Relaxed structures: NbVFe

Biaxial strain was applied to NbVFe in the (010) plane. Positive strain is tensile. Indices refer to the conventional cell of the ordered crystal (Imma). On the cubic axes of the simpler crystal in which V and Fe aren't told apart, (010) is of the type {110}. The atoms and the rest of the lattice relaxed, so that the only stress is the imposed one.

NbVFe (Imma), relaxed in HSEsol:
{"group": "Imma", "cell": {"a": 4.947, "b": 5.081, "c": 6.322}, "sites": [["Fe", "4a", 0, 0, 0], ["Nb", "4e", 0, 0.25, 0.3707], ["V", "4d", 0.25, 0.25, 0.75]]}

NbVFe (Imma), -2.4% biaxial strain in the (010) plane, relaxed in r2SCAN:
{"group": "Imma", "cell": {"a": 4.779, "b": 5.157, "c": 6.493}, "sites": [["Fe", "4a", 0, 0, 0], ["Nb", "4e", 0, 0.25, 0.3715], ["V", "4d", 0.25, 0.25, 0.75]]}

NbVFe (Imma), -2.4% biaxial strain in the (010) plane, relaxed in PBEsol:
{"group": "Imma", "cell": {"a": 4.722, "b": 5.112, "c": 6.507}, "sites": [["Fe", "4a", 0, 0, 0], ["Nb", "4e", 0, 0.25, 0.3716], ["V", "4d", 0.25, 0.25, 0.75]]}

NbVFe (Imma), -2.4% biaxial strain in the (010) plane, relaxed in HSE06:
{"group": "Imma", "cell": {"a": 4.871, "b": 5.208, "c": 6.209}, "sites": [["Fe", "4a", 0, 0, 0], ["Nb", "4e", 0, 0.25, 0.3709], ["V", "4d", 0.25, 0.25, 0.75]]}

NbVFe (Imma), -1.2% biaxial strain in the (010) plane, relaxed in r2SCAN:
{"group": "Imma", "cell": {"a": 4.838, "b": 5.109, "c": 6.573}, "sites": [["Fe", "4a", 0, 0, 0], ["Nb", "4e", 0, 0.25, 0.3716], ["V", "4d", 0.25, 0.25, 0.75]]}

NbVFe (Imma), -1.2% biaxial strain in the (010) plane, relaxed in PBEsol:
{"group": "Imma", "cell": {"a": 4.781, "b": 5.062, "c": 6.587}, "sites": [["Fe", "4a", 0, 0, 0], ["Nb", "4e", 0, 0.25, 0.3717], ["V", "4d", 0.25, 0.25, 0.75]]}

NbVFe (Imma), -1.2% biaxial strain in the (010) plane, relaxed in HSE06:
{"group": "Imma", "cell": {"a": 4.931, "b": 5.164, "c": 6.285}, "sites": [["Fe", "4a", 0, 0, 0], ["Nb", "4e", 0, 0.25, 0.3709], ["V", "4d", 0.25, 0.25, 0.75]]}

NbVFe (Imma), +1.2% biaxial strain in the (010) plane, relaxed in r2SCAN:
{"group": "Imma", "cell": {"a": 4.956, "b": 5.015, "c": 6.732}, "sites": [["Fe", "4a", 0, 0, 0], ["Nb", "4e", 0, 0.25, 0.3719], ["V", "4d", 0.25, 0.25, 0.75]]}

NbVFe (Imma), +1.2% biaxial strain in the (010) plane, relaxed in PBEsol:
{"group": "Imma", "cell": {"a": 4.897, "b": 4.965, "c": 6.747}, "sites": [["Fe", "4a", 0, 0, 0], ["Nb", "4e", 0, 0.25, 0.3721], ["V", "4d", 0.25, 0.25, 0.75]]}

NbVFe (Imma), +1.2% biaxial strain in the (010) plane, relaxed in HSE06:
{"group": "Imma", "cell": {"a": 5.051, "b": 5.078, "c": 6.438}, "sites": [["Fe", "4a", 0, 0, 0], ["Nb", "4e", 0, 0.25, 0.3708], ["V", "4d", 0.25, 0.25, 0.75]]}

NbVFe (Imma), +2.4% biaxial strain in the (010) plane, spin-polarized, relaxed in r2SCAN (doubtful):
{"group": "Imma", "cell": {"a": 4.964, "b": 5.014, "c": 6.812}, "sites": [["Fe", "4d", 0.25, 0.25, 0.75], ["Nb", "4e", 0, 0.25, 0.1241], ["V", "4b", 0, 0, 0.5]]}

NbVFe (Imma), +2.4% biaxial strain in the (010) plane, spin-polarized, relaxed in PBEsol:
{"group": "Imma", "cell": {"a": 4.893, "b": 4.955, "c": 6.827}, "sites": [["Fe", "4d", 0.25, 0.25, 0.75], ["Nb", "4e", 0, 0.25, 0.1233], ["V", "4b", 0, 0, 0.5]]}

NbVFe (Imma), +2.4% biaxial strain in the (010) plane, other dimensions held, spin-polarized, relaxed in r2SCAN (doubtful):
{"group": "Imma", "cell": {"a": 5.014, "b": 5.061, "c": 6.812}, "sites": [["Fe", "4a", 0, 0, 0], ["Nb", "4e", 0, 0.25, 0.3738], ["V", "4d", 0.25, 0.25, 0.75]]}

NbVFe (Imma), +2.4% biaxial strain in the (010) plane, other dimensions held, spin-polarized, relaxed in PBEsol:
{"group": "Imma", "cell": {"a": 4.955, "b": 5.013, "c": 6.827}, "sites": [["Fe", "4a", 0, 0, 0], ["Nb", "4e", 0, 0.25, 0.3727], ["V", "4d", 0.25, 0.25, 0.75]]}
